Orthorhombic GdFe6Tl6 from first principles

The starting structure is that of TbFe6Ga6 (Immm), with Tb replaced by Gd, and Ga replaced by Tl.

Method
VASP relaxed the atoms and the lattice in PBE+U, with PBE PAW potentials (Fe_pv, Gd, Tl_d), a 520 eV cutoff, Gaussian smearing of 0.1 eV, U = 6 eV on Gd f and 6×6×6 k-points along the computed cell's own vectors. The spins are collinear and spin–orbit coupling is left out, so no moment has an orbital part. An atom's moment is the part within a sphere round it, so the atoms' moments needn't add up to the cell's. In a test, such moments on V to Ni lay typically 0.2 to 0.4 μB from measured ordered moments. In a test, a search of spin orders like the one below ended with antiparallel spins for three in four known antiferromagnets, and with parallel ones for seven in eight ferromagnets.

Computing times, on virtual CPUs of a shared Intel Xeon server
Method | k-points | Work | Runs | Total CPU time
PBE+U (VASP) | 6×6×6 | 1 cell of 13 atoms, relaxed | 4 | 4.8 h
A total includes any relaxation, mostly from another method's geometry, and further runs for band edges, spin states, other properties or references, whose cells and meshes can differ.

The PBE+U formation energy is against the pure elements, each relaxed by the same method, and has no fitted corrections. In a test on known compounds, such values lay typically 0.05 eV per atom from measured enthalpies, and over 0.18 in one case of ten.

Structure
The crystal is orthorhombic, Immm (No. 71), with a = 5.465 Å, b = 9.387 Å, c = 9.512 Å. These and the sites are of the conventional cell, and the computed one has 13 atoms.

Element | Site | Position | Spin moment in PBE+U (μB)
Fe | 4j | 1/2, 0, 0.2432 | 2.54
Fe | 8k | 1/4, 1/4, 1/4 | 2.53
Gd | 2a | 0, 0, 0 | −7.05
Tl | 4h | 1/2, 0.1746, 0 | −0.07
Tl | 4g | 0, 0.3398, 0 | −0.05
Tl | 4i | 0, 0, 0.3228 | −0.07

Results
Net spin moment of the 13-atom cell: PBE+U gives 6.85 μB
Formation energy: PBE+U gives 0.285 eV/atom
Volume: PBE+U gives 18.77 Å³ per atom

In PBE+U the state given has antiparallel spins that don't cancel, and no gap or one of under 0.1 eV. Its spins started with sizes of 3 μB on Fe and 7 μB on Gd. The crystal was first relaxed from a start with the spin of Gd opposed to those of the 3d metals, and two other patterns of signs were then tried at that geometry. The first state is the one given. The nearest other had parallel spins, with a net moment of 21.37 μB for this cell, and lay 23 meV per atom of Fe or Gd above it. An order that wasn't tried may lie lower. The relaxation kept the symmetry of the atoms and their starting spins. Any distortions of under 0.02 Å were then averaged out.

As the formation energy is positive, the crystal is unstable against its elements in this method.